Relaxed structures: Sc3GaN4

The amount of Si in Sc3GaN4 was varied, by putting it in place of one N atom (next to 2 Ga and 4 Sc) in cells of 32, 16 and 8 atoms. In each cell the atoms and the lattice relaxed.

Si substituting for N (next to 2 Ga and 4 Sc) in Sc3GaN4 (Cmmm), 6.25% Si, relaxed in r2SCAN (VASP):
32
Lattice="0 0 6.3805 6.2517 0.0551 3.1902 0.0808 9.4086 3.1902" pbc="T T T"
N 0.042 2.23 1.571
Ga 3.152 0.434 1.849
N 1.584 0.071 3.183
N 4.589 0.068 3.183
Sc 1.515 2.461 3.183
N 1.524 4.626 3.183
Sc 1.474 6.739 3.183
Ga 3.152 0.434 4.516
N 3.192 2.481 4.739
N 0.042 2.23 4.795
Sc 3.183 4.709 4.78
N 3.146 6.81 4.815
Sc 4.747 2.414 6.373
Sc 1.559 2.508 6.373
N 1.497 4.69 6.373
N 4.815 4.69 6.373
Sc 1.611 7.019 6.373
Sc 4.645 7.064 6.373
N 3.146 6.81 7.931
N 3.192 2.481 8.007
Sc 3.183 4.709 7.966
Ga 6.22 4.908 8.019
N 6.248 7.046 7.976
Sc 6.316 9.462 8.03
Sc 4.788 2.495 9.563
N 4.809 4.725 9.563
Sc 4.596 7.176 9.563
Si 2.159 9.175 9.563
N 4.91 9.44 9.563
Ga 6.22 4.908 11.108
Sc 6.316 9.462 11.097
N 6.248 7.046 11.15

Si substituting for N (next to 2 Ga and 4 Sc) in Sc3GaN4 (Cmmm), 6.25% Si, relaxed in PBEsol (VASP):
32
Lattice="0 0 6.345 6.2061 0.0627 3.1725 0.0925 9.3139 3.1725" pbc="T T T"
N 0.049 2.213 1.559
Ga 3.151 0.433 1.835
N 1.564 0.064 3.165
N 4.58 0.077 3.165
Sc 1.519 2.42 3.165
N 1.522 4.572 3.165
Sc 1.444 6.655 3.165
Ga 3.151 0.433 4.495
N 3.173 2.469 4.716
N 0.049 2.213 4.771
Sc 3.163 4.669 4.753
N 3.121 6.77 4.785
Sc 4.719 2.403 6.338
Sc 1.563 2.483 6.338
N 1.5 4.645 6.338
N 4.779 4.657 6.338
Sc 1.597 6.959 6.338
Sc 4.612 7.006 6.338
Sc 3.163 4.669 7.922
N 3.121 6.77 7.891
N 6.204 7.003 7.931
N 3.173 2.469 7.959
Ga 6.182 4.837 7.971
Sc 6.281 9.368 7.985
Sc 4.759 2.474 9.51
N 4.769 4.695 9.51
Sc 4.569 7.102 9.51
Si 2.174 9.049 9.51
N 4.871 9.36 9.51
Ga 6.182 4.837 11.049
Sc 6.281 9.368 11.035
N 6.204 7.003 11.089

Si substituting for N (next to 2 Ga and 4 Sc) in Sc3GaN4 (Cmmm), 12.5% Si, relaxed in r2SCAN (VASP):
16
Lattice="-6.1261 0 0 0 -0.1933 -6.6899 -3.063 -4.9971 -3.4843" pbc="T T T"
Si -6.516 -5.186 -10.161
N -4.576 -5.186 -10.161
Sc -3.149 -5.114 -8.417
N -6.169 -2.512 -8.24
Ga -6.355 -4.479 -7.992
N -7.777 -5.09 -6.816
N -4.79 -5.09 -6.816
Sc -4.652 -2.666 -6.645
Sc -1.63 -2.372 -6.607
N -6.128 -2.245 -5.118
N -3.065 -2.937 -5.03
Sc -4.693 -2.81 -3.541
Sc -1.589 -2.517 -3.503
Ga -3.292 -0.704 -2.156
N -3.106 -2.67 -1.908
Sc -0.086 -0.069 -1.731

Si substituting for N (next to 2 Ga and 4 Sc) in Sc3GaN4 (Cmmm), 12.5% Si, relaxed in PBEsol (VASP):
16
Lattice="-6.083 0 0 0 -0.1991 -6.6555 -3.0415 -4.9448 -3.4723" pbc="T T T"
Si -6.467 -5.14 -10.115
N -4.56 -5.14 -10.115
Sc -3.129 -5.065 -8.382
N -6.117 -2.482 -8.217
Ga -6.316 -4.431 -7.955
N -7.733 -5.04 -6.787
N -4.748 -5.04 -6.787
Sc -4.618 -2.659 -6.622
Sc -1.62 -2.369 -6.574
N -6.077 -2.246 -5.1
N -3.036 -2.89 -5.001
Sc -4.661 -2.767 -3.528
Sc -1.577 -2.477 -3.48
Ga -3.274 -0.705 -2.146
N -3.076 -2.655 -1.885
Sc -0.088 -0.071 -1.719

Si substituting for N (next to 2 Ga and 4 Sc) in Sc3GaN4 (Cmmm), 25% Si, relaxed in r2SCAN (VASP):
8
Lattice="0 0 3.1824 2.9334 -4.8818 0 3.6521 5.3635 0" pbc="T T T"
N 3.081 -2.778 1.577
Sc 6.386 0.28 1.577
Ga 3.549 0.918 1.577
N 3.44 2.889 1.577
Sc 4.448 -2.13 3.169
Si 2.064 -0.096 3.169
N 5 0.509 3.169
Sc 5.132 2.713 3.169

Si substituting for N (next to 2 Ga and 4 Sc) in Sc3GaN4 (Cmmm), 25% Si, relaxed in PBEsol (VASP):
8
Lattice="0 0 3.1574 2.8904 -4.8178 0 3.6457 5.3216 0" pbc="T T T"
N 3.05 -2.72 1.565
Sc 6.338 0.287 1.565
Ga 3.527 0.924 1.565
N 3.417 2.883 1.565
Sc 4.415 -2.058 3.144
Si 2.039 -0.1 3.144
N 4.959 0.504 3.144
Sc 5.105 2.697 3.144

Si substituting for N (next to 2 Ga and 4 Sc) in Sc3GaN4 (Cmmm), 25% Si, relaxed in LDA (Quantum ESPRESSO):
8
Lattice="0 0 3.1279 2.858 -4.7587 0 3.608 5.2582 0" pbc="T T T"
N 3.016 -2.686 1.55
Sc 6.271 0.285 1.55
Ga 3.491 0.909 1.55
N 3.376 2.851 1.55
Sc 4.377 -2.016 3.114
Si 2.014 -0.099 3.114
N 4.903 0.49 3.114
Sc 5.052 2.662 3.114
